Relaxed structures: Cu2H

One point defect at a time was put into Cu2H: H vacancy; Cu vacancy; B interstitial. The perfect cell has 36 atoms. Its lattice was held, and the atoms relaxed.

Cu2H (C2/m), relaxed in r2SCAN:
{"group": "C2/m", "cell": {"a": 4.517, "b": 2.61, "c": 4.599, "beta": 109.2}, "sites": [["Cu", "4i", 0.2457, 0, 0.7353], ["H", "2a", 0, 0, 0]]}

A neutral H vacancy in Cu2H (C2/m), 36-atom cell, relaxed in r2SCAN:
{"group": "C2/m", "cell": {"a": 11.504, "b": 7.83, "c": 8.814, "beta": 129.29}, "sites": [["Cu", "4i", 0.0612, 0, 0.698], ["Cu", "4i", 0.0619, 0.5, 0.1944], ["Cu", "4i", 0.1867, 0, 0.0581], ["Cu", "4i", 0.1908, 0.5, 0.5586], ["Cu", "8j", 0.0601, 0.333, 0.6926], ["Cu", "8j", 0.0605, 0.1634, 0.1882], ["Cu", "8j", 0.1875, 0.3325, 0.0548], ["Cu", "8j", 0.1882, 0.1667, 0.5561], ["H", "2d", 0, 0.5, 0.5], ["H", "4g", 0, 0.3314, 0], ["H", "4h", 0, 0.1678, 0.5], ["H", "4i", 0.2491, 0, 0.7473], ["H", "8j", 0.248, 0.1657, 0.2475]]}

A neutral H vacancy in Cu2H (C2/m), 36-atom cell, relaxed in PBE:
{"group": "C2/m", "cell": {"a": 11.631, "b": 7.941, "c": 8.904, "beta": 129.12}, "sites": [["Cu", "4i", 0.0614, 0, 0.6972], ["Cu", "4i", 0.0619, 0.5, 0.1938], ["Cu", "4i", 0.1868, 0, 0.0582], ["Cu", "4i", 0.1906, 0.5, 0.559], ["Cu", "8j", 0.0603, 0.3331, 0.6921], ["Cu", "8j", 0.0606, 0.1635, 0.1883], ["Cu", "8j", 0.1874, 0.3324, 0.0553], ["Cu", "8j", 0.1882, 0.1667, 0.5568], ["H", "2d", 0, 0.5, 0.5], ["H", "4g", 0, 0.331, 0], ["H", "4h", 0, 0.1681, 0.5], ["H", "4i", 0.2493, 0, 0.7474], ["H", "8j", 0.2475, 0.1653, 0.2473]]}

A neutral Cu vacancy in Cu2H (C2/m), 36-atom cell, relaxed in r2SCAN:
35
Lattice="3.2938 3.9149 -4.7155 3.2938 -3.9149 -4.7155 -5.6908 3.9149 -3.7665" pbc="T T T"
Cu 1.243 1.325 -10
Cu -0.997 2.624 -9.79
Cu -0.997 5.206 -9.79
H 4.375 1.306 -9.215
H 2.107 2.58 -8.951
H 2.117 0 -8.936
H -0.118 1.355 -8.806
H -0.218 3.915 -8.712
H -2.332 0 -8.271
Cu 5.198 0 -8.123
Cu 2.967 1.312 -7.91
Cu 0.704 2.609 -7.688
Cu 0.704 5.22 -7.688
Cu 0.707 0 -7.632
Cu -1.529 1.294 -7.372
Cu -1.523 3.915 -7.42
Cu -1.529 6.536 -7.372
Cu 2.42 -2.611 -5.793
Cu 2.44 0 -5.786
Cu 2.42 2.611 -5.793
Cu 0.187 3.915 -5.571
Cu 0.153 -1.289 -5.522
Cu 0.153 1.289 -5.522
Cu -2.051 2.59 -5.284
Cu -4.313 3.915 -5.069
H 3.246 -1.302 -4.746
H 3.246 1.302 -4.746
H 0.957 0 -4.46
H 1.081 2.609 -4.5
H -1.187 1.335 -4.236
H -3.412 2.559 -4.091
Cu 1.935 -1.313 -3.416
Cu 1.935 1.313 -3.416
Cu -0.354 0 -3.193
Cu -0.326 2.603 -3.194

A neutral Cu vacancy in Cu2H (C2/m), 36-atom cell, relaxed in PBE:
35
Lattice="3.3387 3.9707 -4.7615 3.3387 -3.9707 -4.7615 -5.7697 3.9707 -3.8041" pbc="T T T"
Cu 1.259 1.344 -10.093
Cu -1.011 2.662 -9.882
Cu -1.011 5.28 -9.882
H 4.434 1.325 -9.307
H 2.15 0 -9.025
H 2.134 2.616 -9.033
H -0.12 1.375 -8.893
H -0.223 3.971 -8.796
H -2.365 0 -8.351
Cu 5.27 0 -8.208
Cu 3.006 1.33 -7.992
Cu 0.713 2.648 -7.771
Cu 0.713 5.294 -7.771
Cu 0.715 0 -7.711
Cu -1.544 3.971 -7.499
Cu -1.552 1.311 -7.449
Cu -1.552 6.63 -7.449
Cu 2.453 -2.648 -5.843
Cu 2.473 0 -5.837
Cu 2.453 2.648 -5.843
Cu 0.154 -1.307 -5.57
Cu 0.154 1.307 -5.57
Cu 0.19 3.971 -5.621
Cu -2.079 2.626 -5.332
Cu -4.372 3.971 -5.113
H 3.289 -1.32 -4.793
H 3.289 1.32 -4.793
H 0.968 0 -4.506
H 1.095 2.646 -4.546
H -1.204 1.354 -4.272
H -3.459 2.595 -4.132
Cu 1.962 -1.332 -3.455
Cu 1.962 1.332 -3.455
Cu -0.359 0 -3.228
Cu -0.333 2.64 -3.231

A neutral B interstitial in Cu2H (C2/m), 36-atom cell, relaxed in r2SCAN:
{"group": "C2/m", "cell": {"a": 11.504, "b": 7.83, "c": 8.814, "beta": 129.29}, "sites": [["B", "2a", 0, 0, 0], ["Cu", "4i", 0.0633, 0, 0.6834], ["Cu", "4i", 0.0638, 0.5, 0.1803], ["Cu", "4i", 0.1874, 0.5, 0.5732], ["Cu", "4i", 0.1988, 0, 0.0714], ["Cu", "8j", 0.0611, 0.3336, 0.6786], ["Cu", "8j", 0.0687, 0.1793, 0.1934], ["Cu", "8j", 0.1843, 0.1659, 0.568], ["Cu", "8j", 0.1868, 0.3332, 0.0701], ["H", "4i", 0.1186, 0.5, 0.8666], ["H", "4i", 0.1301, 0, 0.4031], ["H", "8j", 0.1267, 0.335, 0.3773], ["H", "8j", 0.1317, 0.174, 0.8614]]}

A neutral B interstitial in Cu2H (C2/m), 36-atom cell, relaxed in PBE:
{"group": "C2/m", "cell": {"a": 11.631, "b": 7.941, "c": 8.904, "beta": 129.12}, "sites": [["B", "2a", 0, 0, 0], ["Cu", "4i", 0.0629, 0, 0.6839], ["Cu", "4i", 0.0637, 0.5, 0.1808], ["Cu", "4i", 0.1871, 0.5, 0.5717], ["Cu", "4i", 0.1984, 0, 0.0715], ["Cu", "8j", 0.0612, 0.3336, 0.6791], ["Cu", "8j", 0.0685, 0.1788, 0.193], ["Cu", "8j", 0.1846, 0.1659, 0.5677], ["Cu", "8j", 0.187, 0.3334, 0.0696], ["H", "4i", 0.1189, 0.5, 0.8668], ["H", "4i", 0.1301, 0, 0.4036], ["H", "8j", 0.1266, 0.3349, 0.3771], ["H", "8j", 0.1318, 0.1741, 0.8605]]}
